Computed properties of Au2ZnSnS4 (I-42m)

Au2ZnSnS4 was built from Au2ZnSnSe4 (I-42m; itself made from Cu2ZnSnSe4 by substitution) by replacing Se by S.

Method
VASP relaxed the cell in PBEsol, with PBE PAW potentials (S, Zn, Sn_d, Au), a 450 eV cutoff, Gaussian smearing of 0.1 eV. A copy was also relaxed with the machine-learned potential MACE-MPA-0.

Computing times, on virtual CPUs of a shared server
Method | k-points | One run
PBEsol (VASP) | 9×9×9 | 3.4 min on 2 CPUs
MACE-MPA-0 | n/a | under 1 s on 1 CPU
One run is the wall time to compute the 8-atom cell from scratch, at fixed geometry with those k-points, plus any analysis of its bands, orbitals and charges, which differs between methods.

A machine-learned potential finds that this structure, once disturbed, distorts and gains at least 63 meV per atom. The formation energy's elemental references include the S8 molecule.

Structure
The crystal is tetragonal (I-42m). Its primitive cell in JSON:
{"lattice_angstrom": [[-2.7685, 2.7685, 5.7649], [2.7685, -2.7685, 5.7649], [2.7685, 2.7685, -5.7649]], "species": ["Zn", "S", "S", "S", "S", "Sn", "Au", "Au"], "fractional": [[0.0, 0.0, 0.0], [0.6376, 0.6376, 0.5172], [0.8796, 0.3624, 0.0], [0.3624, 0.8796, 0.0], [0.1204, 0.1204, 0.4828], [0.5, 0.5, 0.0], [0.75, 0.25, 0.5], [0.25, 0.75, 0.5]]}

Zn has 4 S at 2.35 Å; Sn has 4 S at 2.46 Å; Au has 4 S at 2.46 Å.

Stability
At 0 K, MACE-MPA-0 finds it unstable, with imaginary vibration at the zone centre (down to 27i cm⁻¹).

Properties
Property | PBEsol | MACE-MPA-0
Formation energy (eV/atom) | −0.241 | −0.240
Volume per atom (Å³) | 22.09 | 23.17

It has no band gap in PBEsol.